Relaxed structures: YCrO3

Films of YCrO3 with (001) faces were cut to different thicknesses. Each has the bulk's composition, and bare surfaces. Indices refer to the conventional cell of the ordered crystal (Pnma). The in-plane lattice was held at the bulk's, and all atoms relaxed.

The (001) surface of YCrO3 (Pnma), 5.2 Å film, spin-polarized, not the ground state, relaxed in PBEsol (Quantum ESPRESSO):
20
Lattice="5.5254 0 0 0 7.4907 0 0 0 17.5898" pbc="T T F"
O 0.982 3.938 6.664
O 0.982 7.298 6.664
O 2.615 1.873 7.086
Y 0.404 1.873 7.489
Y 5.445 5.618 7.519
Cr 2.608 0.04 7.591
Cr 2.608 3.705 7.591
O 3.101 5.618 7.835
O 4.441 0.36 8.38
O 4.441 3.385 8.38
O 1.678 0.36 9.21
O 1.678 3.385 9.21
O 0.338 5.618 9.755
Cr 5.371 0.04 9.999
Cr 5.371 3.705 9.999
Y 3.166 1.873 10.101
Y 2.683 5.618 10.071
O 5.377 1.873 10.504
O 3.745 3.938 10.926
O 3.745 7.298 10.926

The (001) surface of YCrO3 (Pnma), 7.8 Å film, spin-polarized, not the ground state, relaxed in PBEsol (Quantum ESPRESSO):
30
Lattice="5.5254 0 0 0 7.4907 0 0 0 20.1875" pbc="T T F"
O 0.894 3.925 6.669
O 0.894 7.311 6.669
O 2.562 1.873 7.059
Y 5.289 5.618 7.423
Y 0.316 1.873 7.468
Cr 2.559 0.029 7.557
Cr 2.559 3.716 7.557
O 3.011 5.618 7.787
O 4.381 0.418 8.507
O 4.381 3.327 8.507
O 1.682 0.385 9.185
O 1.682 3.36 9.185
O 0.222 5.618 9.525
Y 3.159 1.873 9.979
Cr 0 0 10.094
Cr 0 3.745 10.094
Y 2.367 5.618 10.209
O 5.304 1.873 10.663
O 3.843 4.131 11.002
O 3.843 7.105 11.002
O 1.145 4.164 11.68
O 1.145 7.073 11.68
O 2.514 1.873 12.401
Cr 2.967 3.775 12.631
Cr 2.967 7.462 12.631
Y 5.209 5.618 12.719
Y 0.237 1.873 12.764
O 2.963 5.618 13.129
O 4.632 0.18 13.518
O 4.632 3.566 13.518

The (001) surface of YCrO3 (Pnma), 10.4 Å film, spin-polarized, not the ground state, relaxed in PBEsol (Quantum ESPRESSO):
40
Lattice="5.5254 0 0 0 7.4907 0 0 0 22.7852" pbc="T T F"
O 0.921 3.918 6.67
O 0.921 7.318 6.67
O 2.595 1.873 7.073
Y 5.322 5.618 7.429
Y 0.348 1.873 7.485
Cr 2.585 0.03 7.555
Cr 2.585 3.715 7.555
O 3.039 5.618 7.783
O 4.413 0.396 8.508
O 4.413 3.35 8.508
O 1.729 0.361 9.201
O 1.729 3.385 9.201
O 0.26 5.618 9.525
Y 3.22 1.873 9.959
Cr 0.016 3.746 10.098
Y 2.45 5.618 10.146
Cr 0.016 7.49 10.098
O 5.361 1.873 10.673
O 3.903 4.193 11.106
O 3.903 7.043 11.106
O 1.14 4.193 11.679
O 1.14 7.043 11.679
O 2.599 1.873 12.113
Y 5.212 5.618 12.639
Cr 2.778 3.746 12.687
Cr 2.778 7.49 12.687
Y 0.457 1.873 12.827
O 3.022 5.618 13.26
O 4.492 0.361 13.584
O 4.492 3.385 13.584
O 1.651 0.396 14.277
O 1.651 3.35 14.277
O 0.276 5.618 15.003
Cr 5.348 0.03 15.23
Cr 5.348 3.715 15.23
Y 3.11 1.873 15.3
Y 2.559 5.618 15.356
O 5.358 1.873 15.712
O 3.684 3.918 16.116
O 3.684 7.318 16.116
